Crystal record: Mg2SnGeS6 (R3)

Mg2SnGeS6 was derived from MgGeO3 (R-3) by replacing 50% of the Ge by Sn in an ordered pattern, then replacing O by S.

The geometry is from r2SCAN (our DFT code, 500 eV cutoff) under symmetry constraints. Single-point runs followed with G0W0@HSE06 (VASP). Values from PBEsol (our DFT code) follow a separate relaxation.

Computing times, on virtual CPUs of a shared Intel Xeon server
Method | k-points | One run
r2SCAN (our DFT code) | 6×6×6 | 2.4 min on 1 CPU
PBEsol (our DFT code) | 6×6×6 | 98 s on 1 CPU
MS2 (VASP) | 6×6×6 | not given
DD-PBE0 (VASP) | 4×4×4 | not given
HSE06 (our DFT code) | 3×3×3 | 1.9 min on 1 CPU
G0W0@HSE06 (VASP) | 3×3×3 | not given
evGW@r2SCAN (VASP) | 3×3×3 | not given
One run is the wall time to compute the 10-atom cell from scratch, at fixed geometry with those k-points, plus any analysis of its bands, orbitals and charges, which differs between methods. One run of DD-PBE0 (VASP) leaves out the run for its permittivity. Semilocal runs correct the energies, forces and stresses of HSE06 (our DFT code) for a coarse k-mesh, and a single run's time leaves them out.

The G0W0@HSE06 k-mesh misses a band edge, which was reached by a step of 0.14 eV along the r2SCAN bands. The formation energy's elemental references include the S8 molecule.

The crystal is trigonal (R3). Its primitive cell in fractional coordinates:
a, b, c = 6.829, 6.829, 6.829 Å; α, β, γ = 55.28°, 55.28°, 55.28°
S 0.4513 0.7216 0.0747
S 0.5447 0.2549 0.9568
S 0.7216 0.0747 0.4513
S 0.2549 0.9568 0.5447
S 0.0747 0.4513 0.7216
S 0.9568 0.5447 0.2549
Mg 0.8549 0.8549 0.8549
Mg 0.1429 0.1429 0.1429
Sn 0.6533 0.6533 0.6533
Ge 0.3449 0.3449 0.3449

Property | r2SCAN | G0W0@HSE06 | PBEsol
Band gap (eV) | 1.51 | 2.48 | 1.07
Formation energy (eV/atom) | −0.849 | n/a | −0.754
Volume per atom (Å³) | 20.05 | n/a | 19.80
Harmonic-mean hole mass (m_e) | 0.77 | n/a | 0.74
Highest TO phonon at Γ (cm⁻¹) | 361 | n/a | 356

In r2SCAN the gap is indirect; the valence edge is mainly S p. evGW@r2SCAN tends to overestimate gaps. The self-consistent evGW@r2SCAN in the program VASP gives a band gap of 2.57 eV.

At 0 K, r2SCAN finds no imaginary vibration at the zone centre.